Monoclinic TiWO4 from first principles

This crystal was built from HfWO4 (Pc; itself made from HfO2 by substitution) by replacing Hf by Ti.

PBE: plane-wave DFT (VASP), gave the structure
SevenNet-l3i5: machine-learned potential, relaxed for itself

Computing times, on virtual CPUs of a shared server
Method | k-points | One run
PBE (VASP) | 6×6×6 | 3.8 min on 2 CPUs
r2SCAN (VASP) | 6×6×6 | 2.7 min on 8 CPUs
SevenNet-l3i5 | n/a | under 1 s on 1 CPU
One run is the wall time to compute the 12-atom cell from scratch, at fixed geometry with those k-points, plus any analysis of its bands, orbitals and charges, which differs between methods.

The density of states is a broadened average over interpolated bands, and can be 20% or more from the value at the Fermi level itself.

The crystal is monoclinic (Pc). Its primitive cell in fractional coordinates:
a, b, c = 4.956, 4.911, 5.2 Å; α, β, γ = 90°, 102.65°, 90°
O 0.4299 0.4996 0.9815
O 0.5625 0.9977 0.5171
O 0.5625 0.0023 0.0171
O 0.4299 0.5004 0.4815
O 0.0694 0.0757 0.3569
O 0.9395 0.5737 0.1455
O 0.9395 0.4263 0.6455
O 0.0694 0.9243 0.8569
Ti 0.7163 0.6894 0.795
Ti 0.7163 0.3106 0.295
W 0.2824 0.2014 0.7039
W 0.2824 0.7986 0.2039

At 0 K, SevenNet-l3i5 finds no imaginary vibration at the zone centre.

Formation energy (eV/atom): PBE gives −2.326
Volume per atom (Å³): PBE gives 10.29, SevenNet-l3i5 gives 10.84
Bulk modulus (GPa): SevenNet-l3i5 gives 150
Density of states within 0.4 eV of E_F (states/eV per atom): PBE gives 0.51

It has no band gap in PBE, and the states at the Fermi level are mainly W d and Ti d.